Relaxed structures: Au12In3Bi

One point defect at a time was put into Au12In3Bi: In vacancy (site 2 of 2); Au vacancy (site 4 of 7). The perfect cell has 32 atoms. Its lattice was held, and the atoms relaxed.

Au12In3Bi (Amm2), relaxed in r2SCAN:
{"group": "Amm2", "cell": {"a": 4.718, "b": 12.473, "c": 10.369}, "sites": [["Au", "2b", 0.5, 0, 0.171], ["Au", "2b", 0.5, 0, 0.6435], ["Au", "4d", 0, 0.1151, 0.0782], ["Au", "4d", 0, 0.1472, 0.5891], ["Au", "4d", 0, 0.2386, 0.8379], ["Au", "4e", 0.5, 0.1131, 0.9053], ["Au", "4e", 0.5, 0.1497, 0.4286], ["Bi", "2a", 0, 0, 0.3563], ["In", "2a", 0, 0, 0.8109], ["In", "4e", 0.5, 0.2338, 0.17]]}

Au12In3Bi (Amm2), relaxed in PBEsol:
{"group": "Amm2", "cell": {"a": 4.714, "b": 12.232, "c": 10.254}, "sites": [["Au", "2b", 0.5, 0, 0.1659], ["Au", "2b", 0.5, 0, 0.6481], ["Au", "4d", 0, 0.1179, 0.0782], ["Au", "4d", 0, 0.1424, 0.5898], ["Au", "4d", 0, 0.2424, 0.838], ["Au", "4e", 0.5, 0.1157, 0.907], ["Au", "4e", 0.5, 0.1444, 0.4268], ["Bi", "2a", 0, 0, 0.3498], ["In", "2a", 0, 0, 0.8177], ["In", "4e", 0.5, 0.2378, 0.1695]]}

A neutral In vacancy (site 2 of 2) in Au12In3Bi (Amm2), 32-atom cell, relaxed in r2SCAN:
{"group": "Imm2", "cell": {"a": 9.436, "b": 12.473, "c": 10.369}, "sites": [["Au", "4c", 0.2414, 0.5, 0.8485], ["Au", "4c", 0.2472, 0.5, 0.3413], ["Au", "4d", 0, 0.111, 0.938], ["Au", "4d", 0, 0.12, 0.3989], ["Au", "4d", 0, 0.234, 0.1699], ["Au", "4d", 0, 0.2575, 0.657], ["Au", "4d", 0, 0.3443, 0.9141], ["Au", "4d", 0, 0.3759, 0.4155], ["Au", "8e", 0.2478, 0.1483, 0.5671], ["Au", "8e", 0.2499, 0.1131, 0.0995], ["Bi", "2a", 0, 0, 0.6494], ["Bi", "2b", 0, 0.5, 0.1419], ["In", "2b", 0, 0.5, 0.6829], ["In", "8e", 0.2497, 0.2351, 0.8279]]}

A neutral In vacancy (site 2 of 2) in Au12In3Bi (Amm2), 32-atom cell, relaxed in PBEsol:
{"group": "Imm2", "cell": {"a": 9.427, "b": 12.232, "c": 10.254}, "sites": [["Au", "4c", 0.2436, 0.5, 0.8467], ["Au", "4c", 0.2472, 0.5, 0.3429], ["Au", "4d", 0, 0.1134, 0.9337], ["Au", "4d", 0, 0.122, 0.3995], ["Au", "4d", 0, 0.2376, 0.1666], ["Au", "4d", 0, 0.2555, 0.6569], ["Au", "4d", 0, 0.3501, 0.9121], ["Au", "4d", 0, 0.3753, 0.4173], ["Au", "8e", 0.248, 0.1151, 0.0972], ["Au", "8e", 0.2484, 0.1436, 0.5703], ["Bi", "2a", 0, 0, 0.6545], ["Bi", "2b", 0, 0.5, 0.1479], ["In", "2b", 0, 0.5, 0.6787], ["In", "8e", 0.2499, 0.2614, 0.3292]]}

A neutral Au vacancy (site 4 of 7) in Au12In3Bi (Amm2), 32-atom cell, relaxed in r2SCAN:
31
Lattice="4.7182 -6.2364 -5.1847 -4.7182 6.2364 -5.1847 4.7182 6.2364 -5.1847" pbc="T T T"
In 4.643 6.318 -13.616
In 2.359 2.883 -12.195
In 7.077 2.88 -12.074
Au 2.359 6.233 -11.799
Au 4.723 4.392 -11.308
Au 4.701 1.439 -11.159
Au 2.359 8.219 -9.651
Au 2.359 4.216 -9.609
Au 2.359 1.371 -9.415
Au 7.077 -1.284 -9.258
Bi 0.184 6.228 -8.891
Bi 4.534 6.228 -8.891
Au -0.101 2.942 -8.735
Au 4.819 2.942 -8.735
Au -0.067 9.491 -8.716
In 4.793 0.082 -8.431
In -2.359 3.29 -7.05
Au -2.359 6.199 -7.09
In 2.359 3.354 -6.87
Au 2.359 -0.044 -6.788
Au 2.359 6.285 -6.621
Au 4.713 -1.844 -6.124
Au 0.01 1.865 -6.132
Au 4.708 1.865 -6.132
Au 4.735 -4.798 -5.974
Au -0.032 4.82 -5.967
Au 4.75 4.82 -5.967
Au 2.359 -1.755 -4.465
Au 2.359 1.633 -4.464
Au -2.359 4.812 -4.168
Au 0.067 3.254 -3.532

A neutral Au vacancy (site 4 of 7) in Au12In3Bi (Amm2), 32-atom cell, relaxed in PBEsol:
31
Lattice="4.7137 -6.1158 -5.1268 -4.7137 6.1158 -5.1268 4.7137 6.1158 -5.1268" pbc="T T T"
In 4.61 6.194 -13.574
In 2.357 2.852 -12.039
In 7.071 2.882 -11.929
Au 2.357 6.115 -11.733
Au 4.732 4.412 -11.196
Au 4.711 1.465 -11.03
Au 2.357 8.024 -9.575
Au 2.357 4.21 -9.538
Au 2.357 1.385 -9.321
Bi 0.187 6.113 -8.678
Bi 4.527 6.113 -8.678
Au -0.068 2.971 -8.624
Au 4.781 2.971 -8.624
Au -0.028 9.244 -8.602
In 4.817 0.079 -8.447
In -2.357 3.154 -7.005
Au -2.357 6.062 -6.889
Au 2.357 -0.005 -6.754
In 2.357 3.229 -6.816
Au 2.357 6.172 -6.47
Au 4.695 -1.703 -6.069
Au 0.017 1.723 -6.074
Au 4.697 1.723 -6.074
Au 4.717 -4.651 -5.903
Au -0.016 4.659 -5.913
Au 4.73 4.659 -5.913
Au 2.357 -1.609 -4.385
Au 2.357 1.565 -4.377
Au -2.357 4.716 -4.154
Au 2.357 4.696 -4.05
Au 0.028 3.128 -3.475
